Relaxed structures: HfZr3O8

In HfZr3O8, one Zr atom in 6 (site 1 of 2) was replaced by V, Y or Nb. All runs used one cell of 24 atoms, in which the atoms and the lattice relaxed.

V substituting for Zr (site 1 of 2) in HfZr3O8 (Pmm2), 1 in 6, spin-polarized, relaxed in PBEsol (VASP):
{"group": "Amm2", "cell": {"a": 7.239, "b": 6.999, "c": 10.374}, "sites": [["Hf", "2b", 0.5, 0, 0.5087], ["Hf", "2b", 0.5, 0, 0.9912], ["O", "4c", 0.2111, 0, 0.3477], ["O", "4c", 0.2333, 0, 0.0908], ["O", "4c", 0.2566, 0, 0.5993], ["O", "4c", 0.296, 0, 0.8427], ["O", "4d", 0, 0.2143, 0.9131], ["O", "4d", 0, 0.232, 0.6571], ["O", "4e", 0.5, 0.2272, 0.1449], ["O", "4e", 0.5, 0.2285, 0.3962], ["V", "2a", 0, 0, 0.0195], ["Zr", "2a", 0, 0, 0.5013], ["Zr", "8f", 0.251, 0.2489, 0.7489]]}

Y substituting for Zr (site 1 of 2) in HfZr3O8 (Pmm2), 1 in 6, spin-polarized, relaxed in PBEsol (VASP):
{"group": "Amm2", "cell": {"a": 7.229, "b": 7.251, "c": 10.316}, "sites": [["Hf", "2b", 0.5, 0, 0.5037], ["Hf", "2b", 0.5, 0, 0.9971], ["O", "4c", 0.2452, 0, 0.598], ["O", "4c", 0.2545, 0, 0.8486], ["O", "4c", 0.2685, 0, 0.352], ["O", "4c", 0.2689, 0, 0.1084], ["O", "4d", 0, 0.234, 0.3869], ["O", "4d", 0, 0.2499, 0.6447], ["O", "4e", 0.5, 0.2281, 0.6558], ["O", "4e", 0.5, 0.2477, 0.908], ["Y", "2a", 0, 0, 0.9971], ["Zr", "2a", 0, 0, 0.4985], ["Zr", "8f", 0.2463, 0.2477, 0.2497]]}

Nb substituting for Zr (site 1 of 2) in HfZr3O8 (Pmm2), 1 in 6, spin-polarized, relaxed in PBEsol (VASP):
{"group": "Amm2", "cell": {"a": 7.142, "b": 7.153, "c": 10.297}, "sites": [["Hf", "2b", 0.5, 0, 0.4984], ["Hf", "2b", 0.5, 0, 0.9987], ["Nb", "2a", 0, 0, 0.0007], ["O", "4c", 0.2399, 0, 0.3516], ["O", "4c", 0.2419, 0, 0.0982], ["O", "4c", 0.2581, 0, 0.6018], ["O", "4c", 0.264, 0, 0.8525], ["O", "4d", 0, 0.2384, 0.6487], ["O", "4d", 0, 0.2411, 0.9011], ["O", "4e", 0.5, 0.2353, 0.1473], ["O", "4e", 0.5, 0.2444, 0.3991], ["Zr", "2a", 0, 0, 0.5013], ["Zr", "8f", 0.2503, 0.249, 0.75]]}
